Computed properties of BeCd4Se5 (R3m)

This crystal was derived from MgCd4Se5 (R3m) by replacing Mg by Be.

How was it computed?
Structure relaxed by r2SCAN in our DFT code. Also run on that structure: the hybrid HSE06 (VASP). Relaxed separately: PBEsol (our DFT code).

Computing times, on virtual CPUs of a shared AMD EPYC server
Method | k-points | One run
r2SCAN (our DFT code) | 7×7×7 | 1.8 min on 2 CPUs
PBEsol (our DFT code) | 7×7×7 | 2.2 min on 1 CPU
TM (VASP) | 7×7×7 | not given
r2SCAN+D4 (our DFT code) | 7×7×7 | 1.8 min on 1 CPU
HSE06 (VASP) | 4×4×4 | not given
One run is the wall time to compute the 10-atom cell from scratch, at fixed geometry with those k-points, plus any analysis of its bands, orbitals and charges, which differs between methods.

Where are the atoms?
The crystal is trigonal (R3m). Its primitive cell in fractional coordinates:
a, b, c = 4.193, 4.193, 17.566 Å; α, β, γ = 96.85°, 90°, 120°
Be 0.9984 0.9969 0.9953
Se 0.1503 0.3006 0.4509
Se 0.3434 0.6868 0.0302
Se 0.5536 0.1071 0.6607
Se 0.7471 0.4941 0.2412
Se 0.9564 0.9128 0.8692
Cd 0.2006 0.4012 0.6019
Cd 0.394 0.7881 0.1821
Cd 0.6039 0.2077 0.8116
Cd 0.7974 0.5948 0.3922

Be has 4 Se at 2.19 to 2.50 Å; Cd has 4 Se at 2.62 to 2.64 Å.

What does the calculation predict?
Property | Method and value
Band gap (eV) | r2SCAN gives 1.25, HSE06 gives 1.72, PBEsol gives 0.70
Formation energy (eV/atom) | r2SCAN gives −0.720, PBEsol gives −0.542
Volume per atom (Å³) | r2SCAN gives 26.49, PBEsol gives 25.83
Bulk modulus (GPa) | PBEsol gives 54
Harmonic-mean electron mass (m_e) | r2SCAN gives 0.121, PBEsol gives 0.080
Harmonic-mean hole mass (m_e) | r2SCAN gives 0.30, PBEsol gives 0.21

In r2SCAN the gap is direct; the valence edge is mainly Se p; the conduction edge is mainly Cd s and Se s.

What is known of its stability?
At 0 K, r2SCAN finds it unstable, with imaginary vibration at the zone centre (down to 37i cm⁻¹).